Relaxed structures: Au2Cu

In Au2Cu, a fraction x of the Cu atoms was replaced by Zn. Every composition used one cell of 9 atoms with 3 of these sites, and the atoms and the lattice relaxed.

Au2Cu (P-1), relaxed in PBEsol (our DFT code):
{"group": "P-1", "cell": {"a": 2.859, "b": 2.863, "c": 5.901, "alpha": 103.71, "beta": 103.88, "gamma": 90.34}, "sites": [["Au", "2i", 0.3449, 0.8454, 0.6895], ["Cu", "1c", 0, 0.5, 0]]}

Au2Cu (P-1), relaxed in vdW-DF3-opt1 (Quantum ESPRESSO):
{"group": "P-1", "cell": {"a": 2.879, "b": 2.882, "c": 5.902, "alpha": 103.79, "beta": 103.94, "gamma": 90.33}, "sites": [["Au", "2i", 0.3454, 0.8458, 0.6902], ["Cu", "1c", 0, 0.5, 0]]}

Au2Cu (P-1), relaxed in r2SCAN (our DFT code):
{"group": "P-1", "cell": {"a": 2.882, "b": 2.887, "c": 5.95, "alpha": 103.61, "beta": 103.69, "gamma": 90.34}, "sites": [["Au", "2i", 0.3466, 0.8468, 0.6912], ["Cu", "1c", 0, 0.5, 0]]}

Au2Cu (P-1), relaxed in HSE06 (our DFT code):
{"group": "P-1", "cell": {"a": 2.883, "b": 2.885, "c": 6.009, "alpha": 103.43, "beta": 103.42, "gamma": 90.25}, "sites": [["Au", "2i", 0.3451, 0.845, 0.6879], ["Cu", "1c", 0, 0.5, 0]]}

Au2Cu (P-1), relaxed in LDA (SIESTA):
{"group": "P-1", "cell": {"a": 2.902, "b": 2.902, "c": 5.67, "alpha": 75.26, "beta": 75.25, "gamma": 89.81}, "sites": [["Au", "2i", 0.1539, 0.654, 0.6914], ["Cu", "1d", 0.5, 0, 0]]}

Au6ZnCu2 (P-1), relaxed in vdW-DF3-opt1 (Quantum ESPRESSO):
{"group": "P-1", "cell": {"a": 4.054, "b": 6.093, "c": 6.345, "alpha": 83.85, "beta": 71.55, "gamma": 70.87}, "sites": [["Au", "2i", 0.1538, 0.6909, 0.0004], ["Au", "2i", 0.1783, 0.3112, 0.3333], ["Au", "2i", 0.4876, 0.689, 0.3341], ["Cu", "2i", 0.1692, 0.9999, 0.6619], ["Zn", "1d", 0.5, 0, 0]]}

Au6ZnCu2 (P-1), relaxed in r2SCAN (our DFT code):
{"group": "P-1", "cell": {"a": 4.057, "b": 6.142, "c": 6.362, "alpha": 84.02, "beta": 71.61, "gamma": 71.02}, "sites": [["Au", "2i", 0.1528, 0.6927, 0.0002], ["Au", "2i", 0.1792, 0.3098, 0.3334], ["Au", "2i", 0.487, 0.6903, 0.3339], ["Cu", "2i", 0.1693, 0, 0.6617], ["Zn", "1d", 0.5, 0, 0]]}

Au6ZnCu2 (P-1), relaxed in HSE06 (our DFT code):
{"group": "P-1", "cell": {"a": 4.054, "b": 6.201, "c": 6.372, "alpha": 84.09, "beta": 71.65, "gamma": 71.13}, "sites": [["Au", "2i", 0.155, 0.6891, 0.0001], ["Au", "2i", 0.1772, 0.3133, 0.3335], ["Au", "2i", 0.4892, 0.6868, 0.3338], ["Cu", "2i", 0.1691, 0, 0.662], ["Zn", "1d", 0.5, 0, 0]]}

Au6Zn2Cu (P-1), relaxed in vdW-DF3-opt1 (Quantum ESPRESSO):
{"group": "P-1", "cell": {"a": 4.09, "b": 6.033, "c": 6.446, "alpha": 83.9, "beta": 72.27, "gamma": 70.38}, "sites": [["Au", "2i", 0.158, 0.6837, 0.5005], ["Au", "2i", 0.1789, 0.3072, 0.8347], ["Au", "2i", 0.4856, 0.6921, 0.8355], ["Cu", "1f", 0.5, 0, 0.5], ["Zn", "2i", 0.1608, 0.0002, 0.1798]]}

Au6Zn2Cu (P-1), relaxed in r2SCAN (our DFT code):
{"group": "P-1", "cell": {"a": 4.094, "b": 6.106, "c": 6.425, "alpha": 84.14, "beta": 72.63, "gamma": 70.53}, "sites": [["Au", "2i", 0.1576, 0.6848, 0.5004], ["Au", "2i", 0.1793, 0.3054, 0.8348], ["Au", "2i", 0.4843, 0.6941, 0.8354], ["Cu", "1f", 0.5, 0, 0.5], ["Zn", "2i", 0.1611, 0.0001, 0.1803]]}

Au2Zn (C2/m), relaxed in PBEsol (our DFT code) (doubtful):
{"group": "C2/m", "cell": {"a": 4.145, "b": 4.141, "c": 5.909, "beta": 110.25}, "sites": [["Au", "4i", 0.1549, 0.5, 0.3113], ["Zn", "2a", 0, 0, 0]]}

Au2Zn (C2/m), relaxed in vdW-DF3-opt1 (Quantum ESPRESSO):
{"group": "C2/m", "cell": {"a": 4.193, "b": 4.176, "c": 5.881, "beta": 110.57}, "sites": [["Au", "4i", 0.1543, 0.5, 0.3102], ["Zn", "2a", 0, 0, 0]]}

Au2Zn (C2/m), relaxed in r2SCAN (our DFT code):
{"group": "C2/m", "cell": {"a": 4.187, "b": 4.178, "c": 5.948, "beta": 110.31}, "sites": [["Au", "4i", 0.1534, 0.5, 0.3088], ["Zn", "2a", 0, 0, 0]]}

Au2Zn (C2/m), relaxed in HSE06 (our DFT code):
{"group": "C2/m", "cell": {"a": 4.227, "b": 4.208, "c": 5.919, "beta": 110.56}, "sites": [["Au", "4i", 0.155, 0.5, 0.3119], ["Zn", "2a", 0, 0, 0]]}
